Relaxed structures: Mo2S3Se

A uniaxial stress strained Mo2S3Se along [0001]. Positive strain is tensile. The atoms and the rest of the lattice relaxed, so that the only stress is the imposed one.

Mo2S3Se (P3m1), -1% uniaxial strain along [0001], relaxed in PBE+D3(BJ) (VASP):
{"group": "P3m1", "cell": {"a": 3.181, "c": 12.109}, "sites": [["Mo", "1a", 0, 0, 0.7475], ["Mo", "1c", "2/3", "1/3", 0.2576], ["S", "1a", 0, 0, 0.3846], ["S", "1c", "2/3", "1/3", 0.6192], ["S", "1c", "2/3", "1/3", 0.8757], ["Se", "1a", 0, 0, 0.1154]]}

Mo2S3Se (P3m1), -2% uniaxial strain along [0001], relaxed in PBE+D3(BJ) (VASP):
{"group": "P3m1", "cell": {"a": 3.182, "c": 11.986}, "sites": [["Mo", "1a", 0, 0, 0.7475], ["Mo", "1c", "2/3", "1/3", 0.2576], ["S", "1a", 0, 0, 0.3858], ["S", "1c", "2/3", "1/3", 0.6181], ["S", "1c", "2/3", "1/3", 0.8768], ["Se", "1a", 0, 0, 0.1143]]}

Mo2S3Se (P3m1), -3% uniaxial strain along [0001], relaxed in PBE+D3(BJ) (VASP):
{"group": "P3m1", "cell": {"a": 3.185, "c": 11.864}, "sites": [["Mo", "1a", 0, 0, 0.7475], ["Mo", "1c", "2/3", "1/3", 0.2577], ["S", "1a", 0, 0, 0.3869], ["S", "1c", "2/3", "1/3", 0.617], ["S", "1c", "2/3", "1/3", 0.8778], ["Se", "1a", 0, 0, 0.1131]]}

Mo2S3Se (P3m1), -3% uniaxial strain along [0001], other dimensions held, relaxed in PBE+D3(BJ) (VASP):
{"group": "P3m1", "cell": {"a": 3.179, "c": 11.864}, "sites": [["Mo", "1a", 0, 0, 0.7475], ["Mo", "1c", "2/3", "1/3", 0.2577], ["S", "1a", 0, 0, 0.387], ["S", "1c", "2/3", "1/3", 0.6168], ["S", "1c", "2/3", "1/3", 0.8779], ["Se", "1a", 0, 0, 0.113]]}
